Relaxed structures: WRe3O12

In WRe3O12, every Re atom was replaced by Cr or Te. Each began in the structure of WRe3O12, and the atoms and the lattice relaxed within its symmetry.

WRe3O12 (Pmm2), relaxed in rVV10 (VASP):
{"group": "Pmm2", "cell": {"a": 3.793, "b": 3.815, "c": 13.982}, "sites": [["O", "1a", 0, 0, 0.2245], ["O", "1a", 0, 0, 0.5925], ["O", "1a", 0, 0, 0.9386], ["O", "1b", 0, 0.5, 0.0904], ["O", "1b", 0, 0.5, 0.4361], ["O", "1b", 0, 0.5, 0.7267], ["O", "1c", 0.5, 0, 0.0603], ["O", "1c", 0.5, 0, 0.4131], ["O", "1c", 0.5, 0, 0.7741], ["O", "1d", 0.5, 0.5, 0.2707], ["O", "1d", 0.5, 0.5, 0.5681], ["O", "1d", 0.5, 0.5, 0.9078], ["Re", "1a", 0, 0, 0.1023], ["Re", "1b", 0, 0.5, 0.6038], ["Re", "1c", 0.5, 0, 0.897], ["W", "1d", 0.5, 0.5, 0.394]]}

WCr3O12 (Pmm2), held on the lattice of WRe3O12, spin-polarized, relaxed in rVV10 (VASP):
{"group": "Pmm2", "cell": {"a": 3.793, "b": 3.815, "c": 13.982}, "sites": [["Cr", "1a", 0, 0, 0.0934], ["Cr", "1b", 0, 0.5, 0.6058], ["Cr", "1c", 0.5, 0, 0.903], ["O", "1a", 0, 0, 0.2062], ["O", "1a", 0, 0, 0.5878], ["O", "1a", 0, 0, 0.9316], ["O", "1b", 0, 0.5, 0.0751], ["O", "1b", 0, 0.5, 0.4352], ["O", "1b", 0, 0.5, 0.7186], ["O", "1c", 0.5, 0, 0.0634], ["O", "1c", 0.5, 0, 0.4192], ["O", "1c", 0.5, 0, 0.7896], ["O", "1d", 0.5, 0.5, 0.2767], ["O", "1d", 0.5, 0.5, 0.5739], ["O", "1d", 0.5, 0.5, 0.9202], ["W", "1d", 0.5, 0.5, 0.4004]]}
